Relaxed structures: Cs2HgClBr3

Biaxial strain was applied to Cs2HgClBr3 in the (100) plane. Positive strain is tensile. Indices refer to the conventional cell of the ordered crystal (Immm). On the tetragonal axes of the simpler crystal in which Cl and Br aren't told apart, (100) is of the type {100}. The atoms and the rest of the lattice relaxed, so that the only stress is the imposed one.

Cs2HgClBr3 (Immm), relaxed in r2SCAN+rVV10+SOC (our DFT code):
{"group": "Immm", "cell": {"a": 5.431, "b": 5.525, "c": 17.413}, "sites": [["Br", "2d", 0, 0.5, 0], ["Br", "4i", 0, 0, 0.1578], ["Cl", "2b", 0, 0.5, 0.5], ["Cs", "4i", 0, 0, 0.3634], ["Hg", "2a", 0, 0, 0]]}

Cs2HgClBr3 (Immm), -1% biaxial strain in the (100) plane, relaxed in r2SCAN (our DFT code):
{"group": "Immm", "cell": {"a": 5.558, "b": 5.567, "c": 17.378}, "sites": [["Br", "2b", 0, 0.5, 0.5], ["Br", "4i", 0, 0, 0.1572], ["Cl", "2d", 0, 0.5, 0], ["Cs", "4i", 0, 0, 0.3646], ["Hg", "2a", 0, 0, 0]]}

Cs2HgClBr3 (Immm), -1% biaxial strain in the (100) plane, relaxed in PBEsol (our DFT code):
{"group": "Immm", "cell": {"a": 5.488, "b": 5.49, "c": 17.112}, "sites": [["Br", "2b", 0, 0.5, 0.5], ["Br", "4i", 0, 0, 0.1583], ["Cl", "2d", 0, 0.5, 0], ["Cs", "4i", 0, 0, 0.3649], ["Hg", "2a", 0, 0, 0]]}

Cs2HgClBr3 (Immm), -1% biaxial strain in the (100) plane, relaxed in r2SCAN+rVV10+SOC (our DFT code):
{"group": "Immm", "cell": {"a": 5.469, "b": 5.476, "c": 17.238}, "sites": [["Br", "2b", 0, 0.5, 0.5], ["Br", "4i", 0, 0, 0.1588], ["Cl", "2d", 0, 0.5, 0], ["Cs", "4i", 0, 0, 0.3638], ["Hg", "2a", 0, 0, 0]]}

Cs2HgClBr3 (Immm), -1% biaxial strain in the (100) plane, relaxed in LDA (CP2K):
{"group": "Immm", "cell": {"a": 5.352, "b": 5.381, "c": 16.989}, "sites": [["Br", "2d", 0, 0.5, 0], ["Br", "4i", 0, 0, 0.1604], ["Cl", "2b", 0, 0.5, 0.5], ["Cs", "4i", 0, 0, 0.3637], ["Hg", "2a", 0, 0, 0]]}

Cs2HgClBr3 (Immm), -0.5% biaxial strain in the (100) plane, relaxed in r2SCAN (our DFT code):
{"group": "Immm", "cell": {"a": 5.545, "b": 5.586, "c": 17.466}, "sites": [["Br", "2d", 0, 0.5, 0], ["Br", "4i", 0, 0, 0.1567], ["Cl", "2b", 0, 0.5, 0.5], ["Cs", "4i", 0, 0, 0.3645], ["Hg", "2a", 0, 0, 0]]}

Cs2HgClBr3 (Immm), -0.5% biaxial strain in the (100) plane, relaxed in PBEsol (our DFT code):
{"group": "Immm", "cell": {"a": 5.469, "b": 5.516, "c": 17.198}, "sites": [["Br", "2d", 0, 0.5, 0], ["Br", "4i", 0, 0, 0.1578], ["Cl", "2b", 0, 0.5, 0.5], ["Cs", "4i", 0, 0, 0.3648], ["Hg", "2a", 0, 0, 0]]}

Cs2HgClBr3 (Immm), -0.5% biaxial strain in the (100) plane, relaxed in r2SCAN+rVV10+SOC (our DFT code):
{"group": "Immm", "cell": {"a": 5.454, "b": 5.497, "c": 17.325}, "sites": [["Br", "2d", 0, 0.5, 0], ["Br", "4i", 0, 0, 0.1583], ["Cl", "2b", 0, 0.5, 0.5], ["Cs", "4i", 0, 0, 0.3636], ["Hg", "2a", 0, 0, 0]]}

Cs2HgClBr3 (Immm), -0.5% biaxial strain in the (100) plane, relaxed in LDA (CP2K):
{"group": "Immm", "cell": {"a": 5.331, "b": 5.408, "c": 17.074}, "sites": [["Br", "2d", 0, 0.5, 0], ["Br", "4i", 0, 0, 0.1599], ["Cl", "2b", 0, 0.5, 0.5], ["Cs", "4i", 0, 0, 0.3634], ["Hg", "2a", 0, 0, 0]]}

Cs2HgClBr3 (Immm), +0.5% biaxial strain in the (100) plane, relaxed in r2SCAN (our DFT code):
{"group": "Immm", "cell": {"a": 5.501, "b": 5.642, "c": 17.641}, "sites": [["Br", "2d", 0, 0.5, 0], ["Br", "4i", 0, 0, 0.1556], ["Cl", "2b", 0, 0.5, 0.5], ["Cs", "4i", 0, 0, 0.3644], ["Hg", "2a", 0, 0, 0]]}

Cs2HgClBr3 (Immm), +0.5% biaxial strain in the (100) plane, relaxed in PBEsol (our DFT code):
{"group": "Immm", "cell": {"a": 5.428, "b": 5.571, "c": 17.371}, "sites": [["Br", "2d", 0, 0.5, 0], ["Br", "4i", 0, 0, 0.1566], ["Cl", "2b", 0, 0.5, 0.5], ["Cs", "4i", 0, 0, 0.3647], ["Hg", "2a", 0, 0, 0]]}

Cs2HgClBr3 (Immm), +0.5% biaxial strain in the (100) plane, relaxed in r2SCAN+rVV10+SOC (our DFT code):
{"group": "Immm", "cell": {"a": 5.41, "b": 5.552, "c": 17.499}, "sites": [["Br", "2d", 0, 0.5, 0], ["Br", "4i", 0, 0, 0.1573], ["Cl", "2b", 0, 0.5, 0.5], ["Cs", "4i", 0, 0, 0.3633], ["Hg", "2a", 0, 0, 0]]}

Cs2HgClBr3 (Immm), +0.5% biaxial strain in the (100) plane, relaxed in LDA (CP2K):
{"group": "Immm", "cell": {"a": 5.293, "b": 5.463, "c": 17.246}, "sites": [["Br", "2d", 0, 0.5, 0], ["Br", "4i", 0, 0, 0.1589], ["Cl", "2b", 0, 0.5, 0.5], ["Cs", "4i", 0, 0, 0.3631], ["Hg", "2a", 0, 0, 0]]}

Cs2HgClBr3 (Immm), +1% biaxial strain in the (100) plane, relaxed in r2SCAN (our DFT code):
{"group": "Immm", "cell": {"a": 5.482, "b": 5.67, "c": 17.729}, "sites": [["Br", "2d", 0, 0.5, 0], ["Br", "4i", 0, 0, 0.155], ["Cl", "2b", 0, 0.5, 0.5], ["Cs", "4i", 0, 0, 0.3643], ["Hg", "2a", 0, 0, 0]]}

Cs2HgClBr3 (Immm), +1% biaxial strain in the (100) plane, relaxed in PBEsol (our DFT code):
{"group": "Immm", "cell": {"a": 5.41, "b": 5.599, "c": 17.458}, "sites": [["Br", "2d", 0, 0.5, 0], ["Br", "4i", 0, 0, 0.156], ["Cl", "2b", 0, 0.5, 0.5], ["Cs", "4i", 0, 0, 0.3647], ["Hg", "2a", 0, 0, 0]]}

Cs2HgClBr3 (Immm), +1% biaxial strain in the (100) plane, relaxed in r2SCAN+rVV10+SOC (our DFT code):
{"group": "Immm", "cell": {"a": 5.39, "b": 5.58, "c": 17.586}, "sites": [["Br", "2d", 0, 0.5, 0], ["Br", "4i", 0, 0, 0.1568], ["Cl", "2b", 0, 0.5, 0.5], ["Cs", "4i", 0, 0, 0.3631], ["Hg", "2a", 0, 0, 0]]}

Cs2HgClBr3 (Immm), +1% biaxial strain in the (100) plane, relaxed in LDA (CP2K):
{"group": "Immm", "cell": {"a": 5.276, "b": 5.49, "c": 17.332}, "sites": [["Br", "2d", 0, 0.5, 0], ["Br", "4i", 0, 0, 0.1584], ["Cl", "2b", 0, 0.5, 0.5], ["Cs", "4i", 0, 0, 0.363], ["Hg", "2a", 0, 0, 0]]}

Cs2HgClBr3 (Immm), +1% biaxial strain in the (100) plane, other dimensions held, relaxed in r2SCAN (our DFT code):
{"group": "Immm", "cell": {"a": 5.523, "b": 5.67, "c": 17.729}, "sites": [["Br", "2d", 0, 0.5, 0], ["Br", "4i", 0, 0, 0.1546], ["Cl", "2b", 0, 0.5, 0.5], ["Cs", "4i", 0, 0, 0.365], ["Hg", "2a", 0, 0, 0]]}

Cs2HgClBr3 (Immm), +1% biaxial strain in the (100) plane, other dimensions held, relaxed in PBEsol (our DFT code):
{"group": "Immm", "cell": {"a": 5.448, "b": 5.599, "c": 17.458}, "sites": [["Br", "2d", 0, 0.5, 0], ["Br", "4i", 0, 0, 0.1556], ["Cl", "2b", 0, 0.5, 0.5], ["Cs", "4i", 0, 0, 0.3653], ["Hg", "2a", 0, 0, 0]]}

Cs2HgClBr3 (Immm), +1% biaxial strain in the (100) plane, other dimensions held, relaxed in r2SCAN+rVV10+SOC (our DFT code):
{"group": "Immm", "cell": {"a": 5.431, "b": 5.58, "c": 17.586}, "sites": [["Br", "2d", 0, 0.5, 0], ["Br", "4i", 0, 0, 0.1565], ["Cl", "2b", 0, 0.5, 0.5], ["Cs", "4i", 0, 0, 0.3637], ["Hg", "2a", 0, 0, 0]]}

Cs2HgClBr3 (Immm), +1% biaxial strain in the (100) plane, other dimensions held, relaxed in LDA (CP2K):
{"group": "Immm", "cell": {"a": 5.311, "b": 5.49, "c": 17.332}, "sites": [["Br", "2d", 0, 0.5, 0], ["Br", "4i", 0, 0, 0.1581], ["Cl", "2b", 0, 0.5, 0.5], ["Cs", "4i", 0, 0, 0.3635], ["Hg", "2a", 0, 0, 0]]}
